Relaxed structures: Fe4B3

Films of Fe4B3 with (001) faces were cut to different thicknesses. Each has the bulk's composition, and bare surfaces. The in-plane lattice was held at the bulk's, and all atoms relaxed.

Fe4B3 (C2/c), spin-polarized, relaxed in PBE (VASP):
{"group": "C2/c", "cell": {"a": 6.432, "b": 4.981, "c": 7.623, "beta": 101.39}, "sites": [["B", "4e", 0, 0.073, 0.75], ["B", "8f", 0.2312, 0.0864, 0.9453], ["Fe", "8f", 0.0446, 0.2495, 0.4711], ["Fe", "8f", 0.1998, 0.4249, 0.7804]]}

The (001) surface of Fe4B3 (C2/c), 3.7 Å film, spin-polarized, relaxed in PBE (VASP):
7
Lattice="4.0674 -0.0001 0 -1.0178 3.938 0 0 0 16.3039" pbc="T T F"
B 2.636 1.787 6.772
Fe 1.424 3.618 6.813
Fe -0.62 3.042 8.084
B 3.386 0.963 8.152
Fe 1.315 1.543 8.22
B 0.304 0.444 9.532
Fe 1.362 3.666 9.491

The (001) surface of Fe4B3 (C2/c), 7.5 Å film, spin-polarized, relaxed in PBE (VASP):
14
Lattice="4.0674 -0.0001 0 -1.0178 3.938 0 0 0 20.0401" pbc="T T F"
B 2.614 1.794 6.807
Fe 1.415 3.673 6.856
Fe -0.588 3.11 7.958
B 3.423 0.995 8.203
Fe 1.345 1.591 8.337
B 0.308 0.296 9.635
Fe 1.355 3.683 9.789
Fe 3.383 2.098 10.251
B 1.38 1.546 10.405
Fe 0.343 0.251 11.703
B 2.332 0.848 11.837
Fe 1.258 2.67 12.082
B 3.141 0.048 13.234
Fe 3.323 2.108 13.184

The (001) surface of Fe4B3 (C2/c), 11.2 Å film, spin-polarized, relaxed in PBE (VASP):
21
Lattice="4.0674 -0.0001 0 -1.0178 3.938 0 0 0 23.7764" pbc="T T F"
B 2.602 1.79 6.802
Fe 1.406 3.672 6.855
Fe -0.602 3.106 7.956
B 3.411 0.992 8.2
Fe 1.333 1.59 8.336
B 0.296 0.297 9.627
Fe 1.336 3.677 9.793
Fe 3.358 2.1 10.243
B 1.359 1.544 10.422
Fe 0.297 0.236 11.663
B 2.352 0.857 11.888
Fe 1.247 2.65 12.114
B 3.266 0.067 13.355
Fe 3.304 2.142 13.533
Fe 1.269 0.579 13.984
B 1.306 2.664 14.15
Fe 3.317 0.054 15.44
B 2.218 1.916 15.576
Fe 0.183 2.498 15.82
Fe 1.247 0.645 16.921
B 3.193 1.332 16.975
